Relaxed structures: RuS2

In RuS2, one S atom in 16 was replaced by N, Cl or As. All runs used one cell of 24 atoms, in which the atoms and the lattice relaxed.

N substituting for S in RuS2 (Pa-3), 1 in 16, relaxed in r2SCAN (VASP):
{"group": "R3", "cell": {"a": 7.889, "c": 19.431}, "sites": [["N", "3a", 0, 0, 0.2975], ["Ru", "3a", 0, 0, 0.0005], ["Ru", "3a", 0, 0, 0.4996], ["Ru", "9b", 0.0004, 0.5002, 0.5012], ["Ru", "9b", 0.0056, 0.5022, 0.9981], ["S", "3a", 0, 0, 0.2086], ["S", "3a", 0, 0, 0.6915], ["S", "3a", 0, 0, 0.8052], ["S", "9b", 0.0174, 0.2589, 0.5646], ["S", "9b", 0.0184, 0.2585, 0.0652], ["S", "9b", 0.0913, 0.6823, 0.6022], ["S", "9b", 0.0942, 0.6844, 0.101]]}

N substituting for S in RuS2 (Pa-3), 1 in 16, relaxed in PBEsol (VASP):
{"group": "R3", "cell": {"a": 7.814, "c": 19.278}, "sites": [["N", "3a", 0, 0, 0.2988], ["Ru", "3a", 0, 0, 0.0005], ["Ru", "3a", 0, 0, 0.4998], ["Ru", "9b", 0.0003, 0.5004, 0.5011], ["Ru", "9b", 0.0073, 0.503, 0.9981], ["S", "3a", 0, 0, 0.2079], ["S", "3a", 0, 0, 0.6905], ["S", "3a", 0, 0, 0.8056], ["S", "9b", 0.015, 0.2577, 0.5644], ["S", "9b", 0.0161, 0.2576, 0.0649], ["S", "9b", 0.0902, 0.68, 0.6025], ["S", "9b", 0.0928, 0.6819, 0.1013]]}

Cl substituting for S in RuS2 (Pa-3), 1 in 16, spin-polarized, relaxed in r2SCAN (VASP):
{"group": "R3", "cell": {"a": 7.974, "c": 19.67}, "sites": [["Cl", "3a", 0, 0, 0.3157], ["Ru", "3a", 0, 0, 0.5], ["Ru", "3a", 0, 0, 0.9993], ["Ru", "9b", 0.1672, 0.8323, 0.8329], ["Ru", "9b", 0.1707, 0.343, 0.3348], ["S", "3a", 0, 0, 0.1814], ["S", "3a", 0, 0, 0.6928], ["S", "3a", 0, 0, 0.8079], ["S", "9b", 0.0146, 0.2574, 0.0642], ["S", "9b", 0.0165, 0.2576, 0.5648], ["S", "9b", 0.09, 0.6825, 0.1025], ["S", "9b", 0.0917, 0.6843, 0.6018]]}

Cl substituting for S in RuS2 (Pa-3), 1 in 16, spin-polarized, relaxed in PBEsol (VASP):
{"group": "R3", "cell": {"a": 7.898, "c": 19.454}, "sites": [["Cl", "3a", 0, 0, 0.3148], ["Ru", "3a", 0, 0, 0.4999], ["Ru", "3a", 0, 0, 0.9995], ["Ru", "9b", 0.1674, 0.8323, 0.8332], ["Ru", "9b", 0.17, 0.3412, 0.3344], ["S", "3a", 0, 0, 0.1819], ["S", "3a", 0, 0, 0.6919], ["S", "3a", 0, 0, 0.8092], ["S", "9b", 0.0122, 0.2559, 0.0639], ["S", "9b", 0.0137, 0.256, 0.5643], ["S", "9b", 0.0889, 0.6797, 0.1028], ["S", "9b", 0.0904, 0.6811, 0.6023]]}

As substituting for S in RuS2 (Pa-3), 1 in 16, relaxed in r2SCAN (VASP):
{"group": "R3", "cell": {"a": 8.005, "c": 19.56}, "sites": [["As", "3a", 0, 0, 0.6925], ["Ru", "3a", 0, 0, 0.0001], ["Ru", "3a", 0, 0, 0.5004], ["Ru", "9b", 0.0067, 0.5036, 0.9993], ["Ru", "9b", 0.1672, 0.8321, 0.8339], ["S", "3a", 0, 0, 0.193], ["S", "3a", 0, 0, 0.3049], ["S", "3a", 0, 0, 0.8082], ["S", "9b", 0.0169, 0.7577, 0.5646], ["S", "9b", 0.0183, 0.759, 0.0649], ["S", "9b", 0.0919, 0.4085, 0.602], ["S", "9b", 0.0927, 0.408, 0.1022]]}

As substituting for S in RuS2 (Pa-3), 1 in 16, relaxed in PBEsol (VASP):
{"group": "R3", "cell": {"a": 7.939, "c": 19.362}, "sites": [["As", "3a", 0, 0, 0.6918], ["Ru", "3a", 0, 0, 0.0001], ["Ru", "3a", 0, 0, 0.5006], ["Ru", "9b", 0.008, 0.5042, 0.9993], ["Ru", "9b", 0.1673, 0.8324, 0.8337], ["S", "3a", 0, 0, 0.1918], ["S", "3a", 0, 0, 0.3056], ["S", "3a", 0, 0, 0.8092], ["S", "9b", 0.0144, 0.7564, 0.5644], ["S", "9b", 0.0158, 0.7578, 0.0646], ["S", "9b", 0.0907, 0.4098, 0.6023], ["S", "9b", 0.0917, 0.4093, 0.1026]]}
